Relaxed structures: CaLaAgSi3

In CaLaAgSi3, one Si atom in 12 (site 1 of 2) was replaced by Ga, Ge or As. All runs used one cell of 24 atoms, in which the atoms and the lattice relaxed.

CaLaAgSi3 (Fmmm), relaxed in BEEF-vdW (VASP):
{"group": "Fmmm", "cell": {"a": 8.389, "b": 8.73, "c": 14.635}, "sites": [["Ag", "8i", 0, 0, 0.3294], ["Ca", "8f", 0.25, 0.25, 0.25], ["La", "8h", 0, 0.2445, 0], ["Si", "8i", 0, 0, 0.1601], ["Si", "16n", 0.2453, 0, 0.0806]]}

Ga substituting for Si (site 1 of 2) in CaLaAgSi3 (Fmmm), 1 in 12, relaxed in r2SCAN (our DFT code):
24
Lattice="-8.3746 0 0 0 -4.3842 -7.2735 0 -4.3842 7.2735" pbc="T T T"
Si -6.32 -4.384 -6.088
Si -2.054 -4.384 -6.088
Si 0 -4.384 -4.927
Ag -4.187 -4.384 -4.808
Ag 0 -4.384 -2.485
Si -4.187 -4.384 -2.352
Si -6.256 -4.384 -1.196
Si -2.119 -4.384 -1.196
La 0 -6.616 -0.002
La -4.187 -6.526 -0.017
La -4.187 -2.242 -0.017
La 0 -2.152 -0.002
Si -6.258 -4.384 1.163
Si -2.117 -4.384 1.163
Ga -4.187 -4.384 2.383
Ag 0 -4.384 2.467
Ca -6.288 -6.57 3.641
Ca -2.086 -6.57 3.641
Ca -6.288 -2.199 3.641
Ca -2.086 -2.199 3.641
Ag -4.187 -4.384 4.868
Si 0 -4.384 4.922
Si -6.322 -4.384 6.098
Si -2.053 -4.384 6.098

Ga substituting for Si (site 1 of 2) in CaLaAgSi3 (Fmmm), 1 in 12, relaxed in PBEsol (our DFT code):
24
Lattice="-8.3176 0 0 0 -4.289 -7.2397 0 -4.289 7.2397" pbc="T T T"
Si -6.269 -4.289 -6.059
Si -2.049 -4.289 -6.059
Si 0 -4.289 -4.902
Ag -4.159 -4.289 -4.781
Ag 0 -4.289 -2.476
Si -4.159 -4.289 -2.343
Si -6.22 -4.289 -1.191
Si -2.098 -4.289 -1.191
La 0 -6.47 -0.003
La -4.159 -6.39 -0.018
La -4.159 -2.188 -0.018
La 0 -2.108 -0.003
Si -6.224 -4.289 1.16
Si -2.094 -4.289 1.16
Ga -4.159 -4.289 2.371
Ag 0 -4.289 2.458
Ca -6.248 -6.428 3.625
Ca -2.07 -6.428 3.625
Ca -6.248 -2.151 3.625
Ca -2.07 -2.151 3.625
Ag -4.159 -4.289 4.842
Si 0 -4.289 4.897
Si -6.272 -4.289 6.069
Si -2.045 -4.289 6.069

Ga substituting for Si (site 1 of 2) in CaLaAgSi3 (Fmmm), 1 in 12, relaxed in BEEF-vdW (VASP):
24
Lattice="-8.4361 0 0 0 -4.3592 -7.3582 0 -4.3592 7.3582" pbc="T T T"
Si -6.375 -4.359 -6.172
Si -2.061 -4.359 -6.172
Si 0 -4.359 -5.013
Ag -4.218 -4.359 -4.852
Ca -6.338 -6.542 -3.671
Ca -2.098 -6.542 -3.671
Ca -6.338 -2.177 -3.671
Ca -2.098 -2.177 -3.671
Ag 0 -4.359 -2.528
Si -4.218 -4.359 -2.352
Si -6.294 -4.359 -1.202
Si -2.142 -4.359 -1.202
La 0 -6.578 -0.005
La -4.218 -6.492 -0.019
La -4.218 -2.226 -0.019
La 0 -2.141 -0.005
Si -6.304 -4.359 1.156
Si -2.132 -4.359 1.156
Ga -4.218 -4.359 2.394
Ag 0 -4.359 2.509
Ag -4.218 -4.359 4.92
Si 0 -4.359 5.007
Si -6.378 -4.359 6.184
Si -2.058 -4.359 6.184

Ga substituting for Si (site 1 of 2) in CaLaAgSi3 (Fmmm), 1 in 12, relaxed in HSE06 (our DFT code):
24
Lattice="-8.3715 0 0 0 -4.3682 -7.294 0 -4.3682 7.294" pbc="T T T"
Si -6.318 -4.368 -6.111
Si -2.054 -4.368 -6.111
Si 0 -4.368 -4.954
Ag -4.186 -4.368 -4.818
Ag 0 -4.368 -2.499
Si -4.186 -4.368 -2.346
Si -6.254 -4.368 -1.196
Si -2.117 -4.368 -1.196
La 0 -6.598 -0.002
La -4.186 -6.496 -0.019
La -4.186 -2.241 -0.019
La 0 -2.139 -0.002
Si -6.258 -4.368 1.158
Si -2.113 -4.368 1.158
Ga -4.186 -4.368 2.383
Ag 0 -4.368 2.479
Ca -6.288 -6.547 3.653
Ca -2.083 -6.547 3.653
Ca -6.288 -2.189 3.653
Ca -2.083 -2.189 3.653
Ag -4.186 -4.368 4.881
Si 0 -4.368 4.949
Si -6.319 -4.368 6.122
Si -2.053 -4.368 6.122

Ge substituting for Si (site 1 of 2) in CaLaAgSi3 (Fmmm), 1 in 12, relaxed in r2SCAN (our DFT code):
24
Lattice="-8.3515 0 0 0 -4.3904 -7.2622 0 -4.3904 7.2622" pbc="T T T"
Si -6.295 -4.39 -6.077
Si -2.056 -4.39 -6.077
Si 0 -4.39 -4.914
Ag -4.176 -4.39 -4.798
Ca -6.268 -2.196 -3.631
Ca -2.084 -2.196 -3.631
Ag 0 -4.39 -2.475
Si -4.176 -4.39 -2.355
Si -6.236 -4.39 -1.196
Si -2.116 -4.39 -1.196
La 0 -6.637 -0.002
La -4.176 -6.533 -0.003
La -4.176 -2.248 -0.003
La 0 -2.144 -0.002
Si -6.266 -4.39 1.158
Si -2.085 -4.39 1.158
Ge -4.176 -4.39 2.363
Ag 0 -4.39 2.474
Ca -6.268 -2.194 3.631
Ca -2.084 -2.194 3.631
Ag -4.176 -4.39 4.86
Si 0 -4.39 4.911
Si -6.305 -4.39 6.087
Si -2.046 -4.39 6.087

Ge substituting for Si (site 1 of 2) in CaLaAgSi3 (Fmmm), 1 in 12, relaxed in PBEsol (our DFT code):
24
Lattice="-8.294 0 0 0 -4.2974 -7.2284 0 -4.2974 7.2284" pbc="T T T"
Si -6.244 -4.297 -6.047
Si -2.05 -4.297 -6.047
Si 0 -4.297 -4.89
Ag -4.147 -4.297 -4.772
Ca -6.225 -6.445 -3.613
Ca -2.069 -6.445 -3.613
Ca -6.225 -2.15 -3.613
Ca -2.069 -2.15 -3.613
Ag 0 -4.297 -2.466
Si -4.147 -4.297 -2.346
Si -6.199 -4.297 -1.191
Si -2.095 -4.297 -1.191
La 0 -6.494 -0.002
La -4.147 -6.399 -0.005
La -4.147 -2.196 -0.005
La 0 -2.101 -0.002
Si -6.23 -4.297 1.154
Si -2.064 -4.297 1.154
Ge -4.147 -4.297 2.353
Ag 0 -4.297 2.466
Ag -4.147 -4.297 4.83
Si 0 -4.297 4.887
Si -6.255 -4.297 6.057
Si -2.04 -4.297 6.057

Ge substituting for Si (site 1 of 2) in CaLaAgSi3 (Fmmm), 1 in 12, relaxed in BEEF-vdW (VASP):
24
Lattice="-8.4128 0 0 0 -4.3651 -7.3463 0 -4.3651 7.3463" pbc="T T T"
Si -6.35 -4.365 -6.16
Si -2.063 -4.365 -6.16
Si 0 -4.365 -5
Ag -4.206 -4.365 -4.843
Ca -6.318 -6.543 -3.669
Ca -2.095 -6.543 -3.669
Ca -6.318 -2.187 -3.669
Ca -2.095 -2.187 -3.669
Ag 0 -4.365 -2.517
Si -4.206 -4.365 -2.357
Si -6.273 -4.365 -1.201
Si -2.14 -4.365 -1.201
La 0 -6.595 -0.004
La -4.206 -6.498 -0.007
La -4.206 -2.232 -0.007
La 0 -2.135 -0.004
Si -6.31 -4.365 1.153
Si -2.102 -4.365 1.153
Ge -4.206 -4.365 2.373
Ag 0 -4.365 2.516
Ag -4.206 -4.365 4.913
Si 0 -4.365 4.994
Si -6.361 -4.365 6.17
Si -2.051 -4.365 6.17

Ge substituting for Si (site 1 of 2) in CaLaAgSi3 (Fmmm), 1 in 12, relaxed in HSE06 (our DFT code):
24
Lattice="-8.3459 0 0 0 -4.3747 -7.2772 0 -4.3747 7.2772" pbc="T T T"
Si -6.291 -4.375 -6.095
Si -2.055 -4.375 -6.095
Si 0 -4.375 -4.937
Ag -4.173 -4.375 -4.803
Ca -6.265 -6.56 -3.638
Ca -2.081 -6.56 -3.638
Ca -6.265 -2.189 -3.638
Ca -2.081 -2.189 -3.638
Ag 0 -4.375 -2.485
Si -4.173 -4.375 -2.348
Si -6.232 -4.375 -1.193
Si -2.114 -4.375 -1.193
La 0 -6.619 -0.002
La -4.173 -6.504 -0.005
La -4.173 -2.245 -0.005
La 0 -2.131 -0.002
Si -6.263 -4.375 1.155
Si -2.083 -4.375 1.155
Ge -4.173 -4.375 2.358
Ag 0 -4.375 2.484
Ag -4.173 -4.375 4.862
Si 0 -4.375 4.933
Si -6.3 -4.375 6.105
Si -2.046 -4.375 6.105

As substituting for Si (site 1 of 2) in CaLaAgSi3 (Fmmm), 1 in 12, relaxed in r2SCAN (our DFT code):
24
Lattice="-8.3517 0 0 0 -4.3813 -7.2653 0 -4.3813 7.2653" pbc="T T T"
Si -6.286 -4.381 -6.076
Si -2.066 -4.381 -6.076
Si 0 -4.381 -4.919
Ag -4.176 -4.381 -4.799
Ca -6.273 -6.568 -3.632
Ca -2.078 -6.568 -3.632
Ca -6.273 -2.194 -3.632
Ca -2.078 -2.194 -3.632
Ag 0 -4.381 -2.481
Si -4.176 -4.381 -2.364
Si -6.241 -4.381 -1.204
Si -2.111 -4.381 -1.204
La 0 -6.627 0.004
La -4.176 -6.508 0.004
La -4.176 -2.255 0.004
La 0 -2.136 0.004
Si -6.316 -4.381 1.143
Si -2.035 -4.381 1.143
As -4.176 -4.381 2.332
Ag 0 -4.381 2.502
Ag -4.176 -4.381 4.875
Si 0 -4.381 4.926
Si -6.302 -4.381 6.091
Si -2.049 -4.381 6.091

As substituting for Si (site 1 of 2) in CaLaAgSi3 (Fmmm), 1 in 12, relaxed in PBEsol (our DFT code):
24
Lattice="-8.286 0 0 0 -4.2917 -7.2315 0 -4.2917 7.2315" pbc="T T T"
Si -6.23 -4.292 -6.045
Si -2.056 -4.292 -6.045
Si 0 -4.292 -4.892
Ag -4.143 -4.292 -4.772
Ca -6.224 -6.435 -3.615
Ca -2.062 -6.435 -3.615
Ca -6.224 -2.149 -3.615
Ca -2.062 -2.149 -3.615
Ag 0 -4.292 -2.471
Si -4.143 -4.292 -2.355
Si -6.197 -4.292 -1.2
Si -2.089 -4.292 -1.2
La 0 -6.492 0.004
La -4.143 -6.379 0.004
La -4.143 -2.204 0.004
La 0 -2.092 0.004
Si -6.266 -4.292 1.14
Si -2.02 -4.292 1.14
As -4.143 -4.292 2.326
Ag 0 -4.292 2.491
Ag -4.143 -4.292 4.838
Si 0 -4.292 4.901
Si -6.245 -4.292 6.063
Si -2.041 -4.292 6.063

As substituting for Si (site 1 of 2) in CaLaAgSi3 (Fmmm), 1 in 12, relaxed in BEEF-vdW (VASP):
24
Lattice="-8.4167 0 0 0 -4.3561 -7.3503 0 -4.3561 7.3503" pbc="T T T"
Si -6.344 -4.356 -6.159
Si -2.072 -4.356 -6.159
Si 0 -4.356 -5.004
Ag -4.208 -4.356 -4.845
Ca -6.327 -6.527 -3.671
Ca -2.09 -6.527 -3.671
Ca -6.327 -2.185 -3.671
Ca -2.09 -2.185 -3.671
Ag 0 -4.356 -2.523
Si -4.208 -4.356 -2.368
Si -6.281 -4.356 -1.21
Si -2.136 -4.356 -1.21
La 0 -6.584 0.004
La -4.208 -6.474 0.003
La -4.208 -2.238 0.003
La 0 -2.128 0.004
Si -6.365 -4.356 1.136
Si -2.052 -4.356 1.136
As -4.208 -4.356 2.34
Ag 0 -4.356 2.546
Ag -4.208 -4.356 4.93
Si 0 -4.356 5.01
Si -6.362 -4.356 6.176
Si -2.055 -4.356 6.176

As substituting for Si (site 1 of 2) in CaLaAgSi3 (Fmmm), 1 in 12, relaxed in HSE06 (our DFT code):
24
Lattice="-8.3397 0 0 0 -4.3654 -7.2796 0 -4.3654 7.2796" pbc="T T T"
Si -6.276 -4.365 -6.094
Si -2.064 -4.365 -6.094
Si 0 -4.365 -4.94
Ag -4.17 -4.365 -4.804
Ca -6.265 -6.543 -3.638
Ca -2.074 -6.543 -3.638
Ca -6.265 -2.188 -3.638
Ca -2.074 -2.188 -3.638
Ag 0 -4.365 -2.489
Si -4.17 -4.365 -2.357
Si -6.232 -4.365 -1.199
Si -2.108 -4.365 -1.199
La 0 -6.609 0.005
La -4.17 -6.48 0.002
La -4.17 -2.251 0.002
La 0 -2.122 0.005
Si -6.306 -4.365 1.142
Si -2.034 -4.365 1.142
As -4.17 -4.365 2.322
Ag 0 -4.365 2.512
Ag -4.17 -4.365 4.87
Si 0 -4.365 4.948
Si -6.292 -4.365 6.108
Si -2.048 -4.365 6.108
